Relaxed structures: ScBiS3

In ScBiS3, every S atom was replaced by O, Se or Te. Each began in the structure of ScBiS3, and the atoms and the lattice relaxed within its symmetry.

ScBiS3 (P-1), relaxed in r2SCAN (VASP):
{"group": "P-1", "cell": {"a": 7.694, "b": 7.861, "c": 10.344, "alpha": 69.26, "beta": 70.86, "gamma": 60.86}, "sites": [["Bi", "2i", 0.1385, 0.864, 0.8606], ["Bi", "2i", 0.2763, 0.9961, 0.4672], ["S", "2i", 0.049, 0.2947, 0.6501], ["S", "2i", 0.0639, 0.7342, 0.657], ["S", "2i", 0.2237, 0.4985, 0.0122], ["S", "2i", 0.2412, 0.028, 0.9968], ["S", "2i", 0.4632, 0.2343, 0.3379], ["S", "2i", 0.4938, 0.6896, 0.3372], ["Sc", "2i", 0.1357, 0.3838, 0.8467], ["Sc", "2i", 0.2578, 0.5018, 0.4801]]}

ScBiS3 (P-1), relaxed in PBEsol (VASP):
{"group": "P-1", "cell": {"a": 7.616, "b": 7.772, "c": 10.162, "alpha": 69.04, "beta": 71.16, "gamma": 60.92}, "sites": [["Bi", "2i", 0.1425, 0.8635, 0.861], ["Bi", "2i", 0.2776, 0.9936, 0.4672], ["S", "2i", 0.0525, 0.2903, 0.6503], ["S", "2i", 0.0662, 0.7355, 0.6565], ["S", "2i", 0.2247, 0.4933, 0.018], ["S", "2i", 0.2443, 0.0263, 0.0022], ["S", "2i", 0.4615, 0.24, 0.3336], ["S", "2i", 0.4952, 0.6871, 0.334], ["Sc", "2i", 0.1379, 0.3819, 0.8487], ["Sc", "2i", 0.2587, 0.5022, 0.4799]]}

ScBiO3 (P-1), relaxed in r2SCAN (VASP):
{"group": "P-1", "cell": {"a": 6.479, "b": 6.85, "c": 7.374, "alpha": 79.14, "beta": 67.3, "gamma": 77.97}, "sites": [["Bi", "2i", 0.1953, 0.3574, 0.606], ["Bi", "2i", 0.2668, 0.9369, 0.3094], ["O", "2i", 0.1277, 0.5981, 0.8134], ["O", "2i", 0.1476, 0.6514, 0.1646], ["O", "2i", 0.1516, 0.0809, 0.0454], ["O", "2i", 0.2261, 0.0336, 0.6131], ["O", "2i", 0.4339, 0.2048, 0.1854], ["O", "2i", 0.4424, 0.2949, 0.7434], ["Sc", "2i", 0.2077, 0.8511, 0.8769], ["Sc", "2i", 0.2252, 0.373, 0.0335]]}

ScBiO3 (P-1), relaxed in PBEsol (VASP):
{"group": "P-1", "cell": {"a": 6.433, "b": 6.817, "c": 7.272, "alpha": 79.37, "beta": 67.14, "gamma": 78.5}, "sites": [["Bi", "2i", 0.1972, 0.3595, 0.5992], ["Bi", "2i", 0.2645, 0.9345, 0.3039], ["O", "2i", 0.124, 0.599, 0.8112], ["O", "2i", 0.1514, 0.6534, 0.1649], ["O", "2i", 0.1545, 0.0859, 0.037], ["O", "2i", 0.2159, 0.0327, 0.6112], ["O", "2i", 0.4362, 0.2089, 0.1836], ["O", "2i", 0.4474, 0.3046, 0.7348], ["Sc", "2i", 0.2067, 0.8506, 0.875], ["Sc", "2i", 0.2287, 0.376, 0.0307]]}

ScBiSe3 (P-1), relaxed in PBEsol (VASP):
{"group": "P-1", "cell": {"a": 7.917, "b": 8.043, "c": 10.579, "alpha": 69.12, "beta": 70.84, "gamma": 60.91}, "sites": [["Bi", "2i", 0.138, 0.865, 0.8623], ["Bi", "2i", 0.2821, 0.9854, 0.4748], ["Sc", "2i", 0.1325, 0.3834, 0.849], ["Sc", "2i", 0.26, 0.4988, 0.4856], ["Se", "2i", 0.0462, 0.2884, 0.6536], ["Se", "2i", 0.0558, 0.7429, 0.6586], ["Se", "2i", 0.2352, 0.4862, 0.0183], ["Se", "2i", 0.2545, 0.0215, 0.002], ["Se", "2i", 0.458, 0.2444, 0.3273], ["Se", "2i", 0.4934, 0.688, 0.3289]]}

ScBiTe3 (P-1), relaxed in PBEsol (VASP):
{"group": "P-1", "cell": {"a": 8.426, "b": 8.532, "c": 11.225, "alpha": 69.19, "beta": 70.27, "gamma": 60.97}, "sites": [["Bi", "2i", 0.1358, 0.8645, 0.8645], ["Bi", "2i", 0.2903, 0.9724, 0.4827], ["Sc", "2i", 0.1269, 0.3853, 0.8473], ["Sc", "2i", 0.262, 0.4936, 0.4935], ["Te", "2i", 0.0389, 0.2834, 0.6567], ["Te", "2i", 0.042, 0.7529, 0.6613], ["Te", "2i", 0.249, 0.4773, 0.0176], ["Te", "2i", 0.2646, 0.0164, 0.0017], ["Te", "2i", 0.4538, 0.247, 0.3207], ["Te", "2i", 0.4903, 0.6895, 0.3208]]}

ScBiSe3 (P-1), held on the lattice of ScBiS3, relaxed in r2SCAN (VASP):
{"group": "P-1", "cell": {"a": 7.693, "b": 7.861, "c": 10.346, "alpha": 69.27, "beta": 70.85, "gamma": 60.86}, "sites": [["Bi", "2i", 0.1471, 0.8622, 0.8658], ["Bi", "2i", 0.2797, 0.9859, 0.4762], ["Sc", "2i", 0.1402, 0.3771, 0.8533], ["Sc", "2i", 0.2579, 0.4996, 0.4869], ["Se", "2i", 0.0431, 0.2854, 0.6594], ["Se", "2i", 0.0515, 0.7433, 0.6643], ["Se", "2i", 0.245, 0.4807, 0.0243], ["Se", "2i", 0.265, 0.0122, 0.0121], ["Se", "2i", 0.4512, 0.2501, 0.3215], ["Se", "2i", 0.4872, 0.6934, 0.3232]]}

ScBiSe3 (P-1), held on the lattice of ScBiS3, relaxed in PBEsol (VASP):
{"group": "P-1", "cell": {"a": 7.615, "b": 7.772, "c": 10.163, "alpha": 69.05, "beta": 71.16, "gamma": 60.93}, "sites": [["Bi", "2i", 0.1501, 0.8606, 0.8677], ["Bi", "2i", 0.2853, 0.9783, 0.477], ["Sc", "2i", 0.1401, 0.3755, 0.855], ["Sc", "2i", 0.2583, 0.4986, 0.4887], ["Se", "2i", 0.0447, 0.2815, 0.6601], ["Se", "2i", 0.05, 0.7444, 0.6653], ["Se", "2i", 0.2479, 0.4732, 0.0306], ["Se", "2i", 0.27, 0.0101, 0.0177], ["Se", "2i", 0.4455, 0.2578, 0.3155], ["Se", "2i", 0.4882, 0.6894, 0.3181]]}
